Relaxed structures: Pb2HgTe3

In Pb2HgTe3, every Te atom was replaced by S or Se. Each began in the structure of Pb2HgTe3, and the atoms and the lattice relaxed within its symmetry.

Pb2HgTe3 (Immm), unstable to distortion according to a learned potential, relaxed in r2SCAN (VASP):
{"group": "Immm", "cell": {"a": 4.534, "b": 6.44, "c": 13.432}, "sites": [["Hg", "2d", 0, 0.5, 0], ["Pb", "4j", 0, 0.5, 0.3313], ["Te", "2a", 0, 0, 0], ["Te", "4i", 0, 0, 0.3433]]}

Pb2HgTe3 (Immm), unstable to distortion according to a learned potential, relaxed in PBEsol (VASP):
{"group": "Immm", "cell": {"a": 4.485, "b": 6.334, "c": 13.209}, "sites": [["Hg", "2d", 0, 0.5, 0], ["Pb", "4j", 0, 0.5, 0.3304], ["Te", "2a", 0, 0, 0], ["Te", "4i", 0, 0, 0.3441]]}

Pb2HgTe3 (Immm), unstable to distortion according to a learned potential, relaxed in vdW-DF-C09 (SIESTA):
{"group": "Immm", "cell": {"a": 4.509, "b": 6.375, "c": 13.335}, "sites": [["Hg", "2d", 0, 0.5, 0], ["Pb", "4j", 0, 0.5, 0.3299], ["Te", "2a", 0, 0, 0], ["Te", "4i", 0, 0, 0.3455]]}

Pb2HgS3 (Immm), unstable to distortion according to a learned potential, relaxed in r2SCAN (VASP):
{"group": "Immm", "cell": {"a": 4.086, "b": 5.96, "c": 12.238}, "sites": [["Hg", "2d", 0, 0.5, 0], ["Pb", "4j", 0, 0.5, 0.3343], ["S", "2a", 0, 0, 0], ["S", "4i", 0, 0, 0.3487]]}

Pb2HgS3 (Immm), unstable to distortion according to a learned potential, relaxed in PBEsol (VASP):
{"group": "Immm", "cell": {"a": 4.051, "b": 5.875, "c": 12.067}, "sites": [["Hg", "2d", 0, 0.5, 0], ["Pb", "4j", 0, 0.5, 0.3333], ["S", "2a", 0, 0, 0], ["S", "4i", 0, 0, 0.3487]]}

Pb2HgS3 (Immm), unstable to distortion according to a learned potential, relaxed in vdW-DF-C09 (SIESTA):
{"group": "Immm", "cell": {"a": 4.083, "b": 5.88, "c": 12.182}, "sites": [["Hg", "2d", 0, 0.5, 0], ["Pb", "4j", 0, 0.5, 0.3327], ["S", "2a", 0, 0, 0], ["S", "4i", 0, 0, 0.3489]]}

Pb2HgSe3 (Immm), unstable to distortion according to a learned potential, relaxed in r2SCAN (VASP):
{"group": "Immm", "cell": {"a": 4.249, "b": 6.151, "c": 12.67}, "sites": [["Hg", "2d", 0, 0.5, 0], ["Pb", "4j", 0, 0.5, 0.3333], ["Se", "2a", 0, 0, 0], ["Se", "4i", 0, 0, 0.3469]]}

Pb2HgSe3 (Immm), unstable to distortion according to a learned potential, relaxed in PBEsol (VASP):
{"group": "Immm", "cell": {"a": 4.217, "b": 6.048, "c": 12.496}, "sites": [["Hg", "2d", 0, 0.5, 0], ["Pb", "4j", 0, 0.5, 0.3321], ["Se", "2a", 0, 0, 0], ["Se", "4i", 0, 0, 0.3467]]}

Pb2HgSe3 (Immm), unstable to distortion according to a learned potential, relaxed in vdW-DF-C09 (SIESTA):
{"group": "Immm", "cell": {"a": 4.25, "b": 6.081, "c": 12.637}, "sites": [["Hg", "2d", 0, 0.5, 0], ["Pb", "4j", 0, 0.5, 0.3318], ["Se", "2a", 0, 0, 0], ["Se", "4i", 0, 0, 0.3473]]}
